Relaxed structures: PbHgSSe

In PbHgSSe, every Hg atom was replaced by Be, Mg, Zn or Cd. Each began in the structure of PbHgSSe, and the atoms and the lattice relaxed within its symmetry.

PbHgSSe (R3m), unstable to distortion according to a learned potential, relaxed in PBEsol (VASP):
{"group": "R3m", "cell": {"a": 4.12, "c": 19.739}, "sites": [["Hg", "3a", 0, 0, 0.0031], ["Pb", "3a", 0, 0, 0.4963], ["S", "3a", 0, 0, 0.7434], ["Se", "3a", 0, 0, 0.2571]]}

PbZnSSe (R3m), unstable to distortion according to a learned potential, relaxed in PBEsol (VASP):
{"group": "R3m", "cell": {"a": 3.889, "c": 20.044}, "sites": [["Pb", "3a", 0, 0, 0.4992], ["S", "3a", 0, 0, 0.2713], ["Se", "3a", 0, 0, 0.7404], ["Zn", "3a", 0, 0, 0.9891]]}

PbCdSSe (R3m), held on the lattice of PbHgSSe, relaxed in PBEsol (VASP):
{"group": "R3m", "cell": {"a": 4.116, "c": 19.757}, "sites": [["Cd", "3a", 0, 0, 0.004], ["Pb", "3a", 0, 0, 0.4971], ["S", "3a", 0, 0, 0.7407], ["Se", "3a", 0, 0, 0.2581]]}
